Cubic Pd2SbHg from first principles

This crystal was derived from Pd2AuIn (Fm-3m) by replacing In by Hg, then replacing Au by Sb.

LDA: plane-wave DFT (VASP), gave the structure
SevenNet-l3i5: machine-learned potential, relaxed for itself
r2SCAN: meta-GGA DFT (VASP), relaxed for itself

Computing times, on virtual CPUs of a shared server
Method | k-points | One run
LDA (VASP) | 10×10×10 | 18 s on 1 CPU
r2SCAN (VASP) | 10×10×10 | 1.9 min on 1 CPU
SevenNet-l3i5 | n/a | under 1 s on 1 CPU
One run is the wall time to compute the 4-atom cell from scratch, at fixed geometry with those k-points, plus any analysis of its bands, orbitals and charges, which differs between methods.

LDA: This metal's shear constants change too much with the k-mesh or smearing to give. The Fermi velocity is from interpolated bands, which at times puts it 10 to 20% too low. The density of states is a broadened average over interpolated bands, and can be 20% or more from the value at the Fermi level itself.

The crystal is cubic (Fm-3m). Its primitive cell in extended XYZ format, in Å:
4
Lattice="0 3.2625 3.2625 3.2625 0 3.2625 3.2625 3.2625 0" pbc="T T T"
Pd 1.631 1.631 1.631
Pd 4.894 4.894 4.894
Hg 0 0 0
Sb 3.263 3.263 3.263

Property | LDA | SevenNet-l3i5 | r2SCAN
Formation energy (eV/atom) | −0.253 | −0.242 | n/a
Volume per atom (Å³) | 17.36 | 18.95 | 18.29
Bulk modulus (GPa) | 149 | 112 | 123
Density of states at E_F (states/eV per atom) | 0.35 | n/a | 0.37
Highest phonon at Γ (cm⁻¹) | 123 | 113 | n/a
Mean Fermi velocity (10⁵ m/s) | 7.8 | n/a | 7.7

It has no band gap in LDA.

At 0 K, LDA finds no imaginary vibration at the zone centre, though SevenNet-l3i5 finds a vibration that is very soft or unstable.